Relaxed structures: SnGe3C2

Films of SnGe3C2 with (11-20) faces were cut to different thicknesses. Each has the bulk's composition, and bare surfaces. The in-plane lattice was held at the bulk's, and all atoms relaxed.

The (11-20) surface of SnGe3C2 (P3m1), 3.6 Å film, relaxed in r2SCAN:
12
Lattice="9.0254 0 0 0 6.2535 0 0 0 14.7965" pbc="T T F"
Ge 1.093 1.23 5.932
Sn 3.529 5.234 6.361
C 2.755 0.96 6.818
Ge 8.891 3.09 7.139
C 7.024 3.324 7.152
Ge 6.04 4.923 7.271
Ge 6.04 1.796 7.525
C 7.024 0.197 7.645
Ge 8.891 6.216 7.658
C 2.755 4.087 7.979
Sn 3.529 2.107 8.435
Ge 1.093 4.357 8.865

The (11-20) surface of SnGe3C2 (P3m1), 3.6 Å film, relaxed in PBEsol:
12
Lattice="9.0364 0 0 0 6.2232 0 0 0 14.7965" pbc="T T F"
Ge 1.097 1.214 5.921
Sn 3.53 5.215 6.369
C 2.759 0.96 6.815
Ge 8.907 3.079 7.117
C 7.033 3.304 7.13
Ge 6.042 4.897 7.262
Ge 6.042 1.785 7.534
C 7.033 0.192 7.667
Ge 8.907 6.191 7.679
C 2.759 4.072 7.982
Sn 3.53 2.104 8.427
Ge 1.097 4.325 8.875

The (11-20) surface of SnGe3C2 (P3m1), 5.4 Å film, relaxed in r2SCAN:
18
Lattice="9.0254 0 0 0 6.2535 0 0 0 16.593" pbc="T T F"
Ge 0.926 1.143 6.251
Ge 8.648 3.477 6.267
Sn 3.535 5.184 6.413
C 2.712 0.897 6.664
Ge 6.392 5.012 6.776
C 7.113 3.29 7.552
Ge 8.916 0.063 8.296
Ge 6.094 1.761 8.296
Sn 3.515 2.033 8.296
Ge 0.978 4.038 8.296
C 2.925 4.145 8.296
C 6.919 6.236 8.296
C 7.113 3.29 9.041
Ge 6.392 5.012 9.817
C 2.712 0.897 9.929
Sn 3.535 5.184 10.18
Ge 0.926 1.143 10.342
Ge 8.648 3.477 10.326

The (11-20) surface of SnGe3C2 (P3m1), 5.4 Å film, relaxed in PBEsol:
18
Lattice="9.0364 0 0 0 6.2232 0 0 0 16.593" pbc="T T F"
Ge 8.648 3.478 6.23
Ge 0.925 1.177 6.309
Sn 3.54 5.162 6.464
C 2.729 0.906 6.653
Ge 6.354 4.994 6.809
C 7.146 3.279 7.553
Ge 8.937 0.015 8.296
Ge 6.117 1.753 8.296
Sn 3.541 2.008 8.296
Ge 0.967 3.931 8.296
C 2.911 4.099 8.296
C 6.948 6.21 8.296
C 7.146 3.279 9.04
Ge 6.354 4.994 9.784
C 2.729 0.906 9.94
Sn 3.54 5.162 10.129
Ge 0.925 1.177 10.284
Ge 8.648 3.478 10.363

The (11-20) surface of SnGe3C2 (P3m1), 7.2 Å film, relaxed in r2SCAN:
24
Lattice="9.0254 0 0 0 6.2535 0 0 0 18.3895" pbc="T T F"
Ge 8.474 3.383 5.841
Sn 3.375 5.155 6.204
Ge 0.996 1.499 6.658
C 2.753 0.938 6.821
C 6.964 3.304 7.004
Ge 6.031 4.998 7.08
Ge 1.012 3.897 8.092
Ge 8.98 6.128 8.234
Ge 6.401 2.015 8.344
C 2.949 4.133 8.252
C 7.024 6.249 8.294
Sn 3.706 2.075 8.355
Ge 6.401 5.142 10.045
Sn 3.706 5.202 10.035
C 2.949 1.006 10.138
C 7.024 3.122 10.096
Ge 8.98 3.001 10.155
Ge 1.012 0.77 10.297
Ge 6.031 1.871 11.309
C 6.964 0.177 11.385
C 2.753 4.065 11.568
Ge 0.996 4.626 11.731
Sn 3.375 2.029 12.185
Ge 8.474 0.256 12.548

The (11-20) surface of SnGe3C2 (P3m1), 7.2 Å film, relaxed in PBEsol:
24
Lattice="9.0364 0 0 0 6.2232 0 0 0 18.3895" pbc="T T F"
Ge 8.509 3.428 5.871
Sn 3.357 5.119 6.25
Ge 0.999 1.517 6.662
C 2.756 0.93 6.838
C 6.984 3.295 7.02
Ge 5.996 4.955 7.124
Ge 1.015 3.851 8.13
Ge 8.982 6.086 8.193
C 2.949 4.1 8.279
C 7.029 6.221 8.289
Ge 6.429 2.001 8.36
Sn 3.733 2.06 8.358
Ge 6.429 5.112 10.03
Sn 3.733 5.172 10.032
C 2.949 0.988 10.111
C 7.029 3.109 10.1
Ge 8.982 2.974 10.196
Ge 1.015 0.739 10.26
Ge 5.996 1.844 11.265
C 6.984 0.183 11.37
C 2.756 4.042 11.551
Ge 0.999 4.628 11.727
Sn 3.357 2.008 12.139
Ge 8.509 0.316 12.519
